Relaxed structures: HfZr2N

Biaxial strain was applied to HfZr2N in the (001) plane. Positive strain is tensile. Indices refer to the conventional cell of the ordered crystal (Immm). The atoms and the rest of the lattice relaxed, so that the only stress is the imposed one.

HfZr2N (Immm), relaxed in PBEsol (VASP):
{"group": "Immm", "cell": {"a": 3.307, "b": 4.367, "c": 9.751}, "sites": [["Hf", "2a", 0, 0, 0], ["N", "2d", 0, 0.5, 0], ["Zr", "4i", 0, 0, 0.3446]]}

HfZr2N (Immm), -1.5% biaxial strain in the (001) plane, relaxed in r2SCAN (VASP):
{"group": "Immm", "cell": {"a": 3.303, "b": 4.304, "c": 9.971}, "sites": [["Hf", "2a", 0, 0, 0], ["N", "2d", 0, 0.5, 0], ["Zr", "4i", 0, 0, 0.3446]]}

HfZr2N (Immm), -1.5% biaxial strain in the (001) plane, relaxed in PBEsol (VASP):
{"group": "Immm", "cell": {"a": 3.257, "b": 4.301, "c": 9.852}, "sites": [["Hf", "2a", 0, 0, 0], ["N", "2d", 0, 0.5, 0], ["Zr", "4i", 0, 0, 0.3443]]}

HfZr2N (Immm), -0.75% biaxial strain in the (001) plane, relaxed in r2SCAN (VASP):
{"group": "Immm", "cell": {"a": 3.328, "b": 4.337, "c": 9.923}, "sites": [["Hf", "2a", 0, 0, 0], ["N", "2d", 0, 0.5, 0], ["Zr", "4i", 0, 0, 0.3448]]}

HfZr2N (Immm), -0.75% biaxial strain in the (001) plane, relaxed in PBEsol (VASP):
{"group": "Immm", "cell": {"a": 3.282, "b": 4.334, "c": 9.801}, "sites": [["Hf", "2a", 0, 0, 0], ["N", "2d", 0, 0.5, 0], ["Zr", "4i", 0, 0, 0.3445]]}

HfZr2N (Immm), +0.75% biaxial strain in the (001) plane, relaxed in r2SCAN (VASP):
{"group": "Immm", "cell": {"a": 3.378, "b": 4.402, "c": 9.831}, "sites": [["Hf", "2a", 0, 0, 0], ["N", "2d", 0, 0.5, 0], ["Zr", "4i", 0, 0, 0.3451]]}

HfZr2N (Immm), +0.75% biaxial strain in the (001) plane, relaxed in PBEsol (VASP):
{"group": "Immm", "cell": {"a": 3.331, "b": 4.399, "c": 9.703}, "sites": [["Hf", "2a", 0, 0, 0], ["N", "2d", 0, 0.5, 0], ["Zr", "4i", 0, 0, 0.3447]]}

HfZr2N (Immm), +1.5% biaxial strain in the (001) plane, relaxed in r2SCAN (VASP):
{"group": "Immm", "cell": {"a": 3.403, "b": 4.435, "c": 9.787}, "sites": [["Hf", "2a", 0, 0, 0], ["N", "2d", 0, 0.5, 0], ["Zr", "4i", 0, 0, 0.3453]]}

HfZr2N (Immm), +1.5% biaxial strain in the (001) plane, relaxed in PBEsol (VASP):
{"group": "Immm", "cell": {"a": 3.356, "b": 4.432, "c": 9.656}, "sites": [["Hf", "2a", 0, 0, 0], ["N", "2d", 0, 0.5, 0], ["Zr", "4i", 0, 0, 0.3448]]}

HfZr2N (Immm), +1.5% biaxial strain in the (001) plane, other dimensions held, relaxed in r2SCAN (VASP):
{"group": "Immm", "cell": {"a": 3.403, "b": 4.435, "c": 9.876}, "sites": [["Hf", "2a", 0, 0, 0], ["N", "2d", 0, 0.5, 0], ["Zr", "4i", 0, 0, 0.3458]]}

HfZr2N (Immm), +1.5% biaxial strain in the (001) plane, other dimensions held, relaxed in PBEsol (VASP):
{"group": "Immm", "cell": {"a": 3.356, "b": 4.432, "c": 9.75}, "sites": [["Hf", "2a", 0, 0, 0], ["N", "2d", 0, 0.5, 0], ["Zr", "4i", 0, 0, 0.3455]]}
